Crystal record: LaAlNb2O8 (C2)

This crystal was modelled from LaYNb2O8 (C2; itself made from LaNbO4 by substitution) by replacing Y by Al.

LDA: plane-wave DFT, gave the structure
MACE-MPA-0+D3(BJ): machine-learned potential, relaxed for itself
r2SCAN: meta-GGA DFT, at the LDA geometry

Computing times, on virtual CPUs of a shared Intel Xeon (Granite Rapids) server
Method | k-points | One run
LDA | 6×6×7 | 2.9 min on 1 CPU
r2SCAN | 6×6×7 | 2 min on 1 CPU
MACE-MPA-0+D3(BJ) | n/a | under 1 s on 1 CPU
One run is the wall time to compute the 12-atom cell from scratch, at fixed geometry with those k-points, plus any analysis of its bands, orbitals and charges, which differs between methods.

An atom moved by 0.9 Å as the cell relaxed, so its bonds may not be those that it was built with.

data_LaAlNb2O8
_symmetry_space_group_name_H-M 'C2'
_symmetry_Int_Tables_number 5
_cell_length_a 6.66
_cell_length_b 11.272
_cell_length_c 4.898
_cell_angle_alpha 90
_cell_angle_beta 126.12
_cell_angle_gamma 90
loop_
_atom_site_label
_atom_site_fract_x
_atom_site_fract_y
_atom_site_fract_z
O1 0.2822 0.455 0.5361
O2 0.2792 0.5298 0.0359
O3 0.3599 0.2875 0.1145
O4 0.204 0.1876 0.4445
Al1 0 0.7066 0.5
Nb1 0 0.9117 0
Nb2 0 0.0881 0.5
La1 0 0.3737 0

La has 8 O at 2.33 to 2.74 Å; Nb has 6 O at 1.90 to 2.17 Å; Al has 4 O at 1.79 to 1.84 Å.

At 0 K, MACE-MPA-0+D3(BJ) finds no imaginary vibration in a supercell of 24 atoms.

Property | LDA | MACE-MPA-0+D3(BJ) | r2SCAN
Band gap (eV) | 3.04 | n/a | 3.60
Formation energy (eV/atom) | −3.157 | −2.969 | n/a
Volume per atom (Å³) | 12.38 | 13.15 | n/a
Bulk modulus (GPa) | n/a | 95 | n/a
Harmonic-mean electron mass (m_e) | 0.992 | n/a | 1.089
Harmonic-mean hole mass (m_e) | 1.54 | n/a | 1.57

In LDA the gap is indirect; the valence edge is mainly O p.